AcNiOSe2 (P4/nmm)

AcNiOSe2 was modelled from AcMnOSe2 (P4/nmm) by replacing Mn by Ni.

Method
We optimised the atoms and lattice with plane-wave r2SCAN in VASP, keeping the symmetry. For comparison we relaxed it with PBEsol (VASP) and the machine-learned potential MACE-MPA-0.

Computing times, on virtual CPUs of a shared Intel Xeon server
Method | k-points | One run
r2SCAN (VASP) | 8×8×2 | 2.5 min on 12 CPUs
PBEsol (VASP) | 8×8×2 | 1.7 min on 4 CPUs
HSE03 (VASP) | 4×4×1 | 6.3 min on 6 CPUs
HSE06 (VASP) | 4×4×1 | 8.2 min on 6 CPUs
MACE-MPA-0 | n/a | under 1 s on 1 CPU
One run is the wall time to compute the 10-atom cell from scratch, at fixed geometry with those k-points, plus any analysis of its bands, orbitals and charges, which differs between methods.

A machine-learned potential finds that this structure, once disturbed, distorts and gains at least 92 meV per atom. The properties listed below are for a state with no moment on Ni. The density of states is a broadened average over interpolated bands, and can be 20% or more from the value at the Fermi level itself.

Structure
{"space_group": "P4/nmm (No. 129, origin choice 1)", "abc_angstrom": [3.978, 3.978, 13.246], "angles": [90, 90, 90], "sites": [["O", "2a", 0, 0, 0], ["Ni", "2c", 0.5, 0, 0.4102], ["Se", "2c", 0.5, 0, 0.2396], ["Se", "2c", 0, 0.5, 0.4187], ["Ac", "2c", 0, 0.5, 0.1048]]}

Stability
At 0 K, MACE-MPA-0 finds it unstable, with imaginary vibration at the zone centre (down to 114i cm⁻¹).

Properties
Property | r2SCAN | PBEsol | MACE-MPA-0
Formation energy (eV/atom) | −1.653 | −1.503 | n/a
Volume per atom (Å³) | 20.96 | 20.22 | 21.21
Density of states at E_F (states/eV per atom) | 0.44 | 0.47 | n/a

It has no band gap in r2SCAN, and the states at the Fermi level are mainly Ni d and Se p.